NbIrSi (F-43m)

NbIrSi was modelled from NbIrGe (F-43m) by replacing Ge by Si.

HSE06: hybrid DFT (our DFT code), gave the structure
r2SCAN: meta-GGA DFT (our DFT code), relaxed for itself
r2SCAN+SOC: meta-GGA DFT (VASP), at the HSE06 geometry

Computing times, on virtual CPUs of a shared AMD EPYC server
Method | k-points | One run
HSE06 (our DFT code) | 9×9×9 | 55 s on 2 CPUs
r2SCAN (our DFT code) | 9×9×9 | 17 s on 1 CPU
MN15-L (VASP) | 9×9×9 | not given
r2SCAN+SOC (VASP) | 9×9×9 | not given
M06 (VASP) | 5×5×5 | not given
RPA@r2SCAN (VASP) | n/a | not given
PBEsol+DMFT (w2dynamics) | 18×18×18 | not given
One run is the wall time to compute the 3-atom cell from scratch, at fixed geometry with those k-points, plus any analysis of its bands, orbitals and charges, which differs between methods. The RPA's time for a cell covers about twenty starts of its program, on the primitive cell and several k-meshes, which count as one run. DMFT's k-points and times are for primitive cells, which can have fewer atoms, and one run covers its bands and all the iterations of its loop.

data_NbIrSi
_symmetry_space_group_name_H-M 'F-43m'
_symmetry_Int_Tables_number 216
_cell_length_a 5.895
_cell_length_b 5.895
_cell_length_c 5.895
_cell_angle_alpha 90
_cell_angle_beta 90
_cell_angle_gamma 90
loop_
_atom_site_label
_atom_site_fract_x
_atom_site_fract_y
_atom_site_fract_z
Si1 0 0 0.5
Nb1 0 0 0
Ir1 0.25 0.25 0.25

Property | HSE06 | r2SCAN | r2SCAN+SOC
Band gap (eV) | 1.15 | 0.70 | 0.66
Formation energy (eV/atom) | −0.929 | −0.842 | n/a
Volume per atom (Å³) | 17.07 | 17.29 | n/a
Bulk modulus (GPa) | 227 | 217 | n/a
Harmonic-mean electron mass (m_e) | n/a | 0.228 | n/a
Shear modulus (GPa) | 99 | 92 | n/a

In HSE06 the gap is indirect. M06 typically makes a semiconductor's gap 0.5 eV too wide. The hybrid M06 in the program VASP disagrees on the band gap, giving 1.86 eV. LDA in the program GPAW disagrees on the band gap, giving 0.35 eV. Dynamical mean-field theory (PBEsol+DMFT in w2dynamics; U = 3 eV and J = 0.48 eV on Nb d) describes the paramagnet at 600 K. Such results depend on U and J, and a gap is typically 0.6 eV off. The paramagnet is an insulator, whose gap is set by a wide band with few states. It has a gap of about 0.5 eV and no large unscreened d moment.

At 0 K, PBEsol in the program Quantum ESPRESSO finds no imaginary vibration at the zone centre. The RPA's numerical error is about 5 meV per atom in a crystal with a clear gap and 15 in one without, or at times three times that, so it doesn't resolve smaller differences. In RPA@r2SCAN (VASP), at the HSE06 geometry, this crystal's formation energy from the elements is −0.698 eV/atom.